Relaxed structures: SnSi7C8

One point defect at a time was put into SnSi7C8: C vacancy (site 4 of 4); Si vacancy (site 2 of 4); C-on-Si antisite (site 2 of 4). The perfect cell has 48 atoms. Its lattice was held, and the atoms relaxed.

SnSi7C8 (C2), relaxed in HSE06:
{"group": "C2", "cell": {"a": 9.891, "b": 4.436, "c": 8.857, "beta": 116.57}, "sites": [["C", "4c", 0.1226, 0.3683, 0.4359], ["C", "4c", 0.1243, 0.8738, 0.6843], ["C", "4c", 0.1349, 0.8511, 0.2077], ["C", "4c", 0.1367, 0.4072, 0.9313], ["Si", "2b", 0, 0.1224, 0.5], ["Si", "4c", 0.0005, 0.625, 0.7432], ["Si", "4c", 0.247, 0.1294, 0.8695], ["Si", "4c", 0.2472, 0.6206, 0.6194], ["Sn", "2a", 0, 0.1269, 0]]}

A neutral C vacancy (site 4 of 4) in SnSi7C8 (C2), 48-atom cell, relaxed in PBEsol:
47
Lattice="4.954 6.6616 -0.0019 -4.954 6.6616 0.0019 -3.9663 0 7.9392" pbc="T T T"
Sn -0.05 0.574 0.005
Sn 0.109 9.375 0.323
C -1.653 6.218 0.493
C -1.609 10.675 0.546
C 3.212 8.451 0.591
Si -2.972 5.02 1.018
Si 1.889 7.101 1.005
Si -2.954 9.453 1.013
C 0.51 3.756 1.647
C -4.448 6.006 1.646
Si -0.948 7.112 1.948
Si -1.041 11.674 2.031
Si -1.039 2.774 2.064
C -2.428 3.968 2.521
C 2.447 6.093 2.511
C -2.395 8.314 2.463
Si 0.981 9.626 2.947
Si 0.994 4.951 3.031
Si -3.924 7.195 3.013
C -0.483 6.087 3.455
C -5.438 8.294 3.486
C -0.55 10.592 3.495
Si -1.991 0.56 3.949
Si -1.958 5.02 3.988
Si -1.967 9.428 3.962
C 1.472 8.337 4.354
C -3.449 6.092 4.489
C -3.446 10.503 4.487
Si -4.981 5.012 4.938
Si -0.003 7.224 4.886
Si -4.933 9.407 4.98
C -1.469 3.868 5.421
C -6.458 6.132 5.436
C -1.484 8.319 5.426
Si -2.96 2.785 5.848
Si -2.944 7.22 5.918
Si -2.949 11.654 5.914
C -4.503 3.762 6.277
C 0.474 6.016 6.266
C -4.442 8.242 6.411
Si -0.963 4.971 6.884
Si -5.961 7.254 6.899
Si -1.037 9.448 6.907
C -2.321 6.176 7.343
C -2.375 1.814 7.364
C -2.359 10.677 7.4
Sn -3.972 4.974 7.922
